Tetragonal Ba2Au4InSi3 from first principles

Ba2Au4InSi3 was built from Ba2Ag4InSn3 (P-4m2) by replacing Sn by Si, then replacing Ag by Au.

How was it computed?
Our DFT code relaxed the cell in r2SCAN, with our DFT code's soft PAW datasets, plane waves to 500 eV, Gaussian smearing of 0.1 eV. A copy was also relaxed with the hybrid HSE06 (our DFT code) and PBEsol (our DFT code).

Computing times, on virtual CPUs of a shared AMD EPYC server
Method | k-points | One run
r2SCAN (our DFT code) | 7×7×3 | 68 s on 1 CPU
r2SCAN (VASP) | 7×7×3 | not given
PBEsol (our DFT code) | 7×7×3 | 34 s on 1 CPU
LAK (VASP) | 7×7×3 | not given
mBEEF (VASP) | 7×7×3 | not given
HSE06 (our DFT code) | 7×7×3 | 68 s on 6 CPUs
HISS (our DFT code) | 7×7×3 | 70 s on 6 CPUs
One run is the wall time to compute the 10-atom cell from scratch, at fixed geometry with those k-points, plus any analysis of its bands, orbitals and charges, which differs between methods.

HSE06 tends to make a metal's bands too wide and its moments too large, so a GGA is often nearer to measurement. The density of states is a broadened average over interpolated bands, and can be 20% or more from the value at the Fermi level itself.

Where are the atoms?
The crystal is tetragonal (P-4m2). Its primitive cell in extended XYZ format, in Å:
10
Lattice="4.5696 0 0 0 4.5696 0 0 0 10.7469" pbc="T T T"
Au 0 0 0
Au 2.285 2.285 0
Au 0 2.285 6.92
Au 2.285 0 3.827
In 2.285 2.285 5.373
Si 0 0 5.373
Si 0 2.285 9.46
Si 2.285 0 1.287
Ba 0 2.285 2.599
Ba 2.285 0 8.148

What is known of its stability?
At 0 K, PBEsol finds no imaginary vibration at the zone centre, though the machine-learned potential PET-OMat-S finds a vibration that is very soft or unstable.

What does the calculation predict?
Formation energy (eV/atom): r2SCAN gives −0.501, HSE06 gives −0.439, PBEsol gives −0.517
Volume per atom (Å³): r2SCAN gives 22.44, HSE06 gives 22.38, PBEsol gives 21.75
Bulk modulus (GPa): HSE06 gives 78, PBEsol gives 86
Density of states at E_F (states/eV per atom): r2SCAN gives 0.43, HSE06 gives 0.38, PBEsol gives 0.46
Shear modulus (GPa): HSE06 gives 34, PBEsol gives 35
Debye temperature from elasticity (K): HSE06 gives 224, PBEsol gives 228

It has no band gap in r2SCAN. It has none in HSE06 or HISS either.